Monoclinic Fe4AsP from first principles

The starting structure is that of Fe2As (P4/nmm), with 1/2 of the As replaced by P in one ordered arrangement.

The geometry is from PBE (VASP, 450 eV cutoff) under symmetry constraints. Single-point runs followed with r2SCAN (VASP).

Computing times, on virtual CPUs of a shared server
Method | k-points | One run
PBE (VASP) | 6×10×6 | 2.9 min on 16 CPUs
r2SCAN (VASP) | 6×10×6 | 11 min on 8 CPUs
One run is the wall time to compute the 12-atom cell from scratch, at fixed geometry with those k-points, plus any analysis of its bands, orbitals and charges, which differs between methods.

The density of states is a broadened average over interpolated bands, and can be 20% or more from the value at the Fermi level itself. The formation energy's elemental references include orthorhombic P. The spins were started parallel.

Method | Formation energy (eV/atom) | Spin moment per atom (μB) | Volume per atom (Å³) | Density of states within 0.4 eV of E_F (states/eV per atom)
PBE | −0.241 | 0.99 | 12.12 | 1.02
r2SCAN | n/a | 1.35 | n/a | 0.86

It has no band gap in PBE, and the states at the Fermi level are mainly Fe d.

The crystal is monoclinic, P21/m (No. 11), with a = 6.541 Å, b = 3.588 Å, c = 6.925 Å, β = 116.5°. Its sites are P 2e (0.267, 1/4, 0.025); Fe 2e (0.912, 1/4, 0.234), 2e (0.367, 1/4, 0.378), 2e (0.116, 3/4, 0.134), 2e (0.532, 3/4, 0.168); As 2e (0.762, 1/4, 0.485).